RbNaBi2O4 (C2)

This crystal was derived from RbKBi2O4 (C2; itself made from KBiO2 by substitution) by replacing K by Na.

The geometry is from PBE (VASP, 520 eV cutoff) under symmetry constraints. Single-point runs followed with the hybrid HSE06@PBE (GPAW). Values from the machine-learned potential SevenNet-0+D3(BJ) follow a separate relaxation.

Computing times, on virtual CPUs of a shared server
Method | k-points | One run
PBE (VASP) | 5×5×5 | not given
HSE06@PBE (GPAW) | 3×3×3 | 2.4 min on 4 CPUs
SevenNet-0+D3(BJ) | n/a | under 1 s on 1 CPU
One run is the wall time to compute the 8-atom cell from scratch, at fixed geometry with those k-points, plus any analysis of its bands, orbitals and charges, which differs between methods.

The HSE06@PBE k-mesh misses a band edge, which was reached by a step of 0.20 eV along the PBE bands. Spin-orbit coupling is left out of the properties listed below, though the crystal holds Bi. In PBE, the conduction edge lies off the points of symmetry and was only roughly located, which at times puts the electron mass 10% or more off.

Property | Method and value
Band gap (eV) | PBE gives 2.11, HSE06@PBE gives 3.15
Formation energy (eV/atom) | PBE gives −1.338, SevenNet-0+D3(BJ) gives −1.423
Volume per atom (Å³) | PBE gives 21.61, SevenNet-0+D3(BJ) gives 19.11
Bulk modulus (GPa) | SevenNet-0+D3(BJ) gives 28
Harmonic-mean electron mass (m_e) | PBE gives 0.609
Harmonic-mean hole mass (m_e) | PBE gives 1.99

In PBE the gap is nearly direct; the valence edge is mainly O p.

At 0 K, SevenNet-0+D3(BJ) finds a vibration that is very soft or unstable.

The crystal is monoclinic (C2). Its primitive cell in extended XYZ format, in Å:
8
Lattice="3.9041 -4.6865 -0.1003 3.9041 4.6865 -0.1003 -3.5096 0 4.8155" pbc="T T T"
O 4.366 0.301 2.349
O -0.068 0.301 2.266
O 6.164 -0.578 -0.124
O -1.865 -0.578 4.739
Na 2.149 -0.672 2.307
Rb 3.904 1.429 -0.1
Bi 2.149 3.726 2.307
Bi 3.904 -3.93 -0.1

Rb has 6 O at 2.74 to 3.14 Å; Na has 4 O at 2.42 to 2.44 Å; Bi has 4 O at 2.11 to 2.37 Å.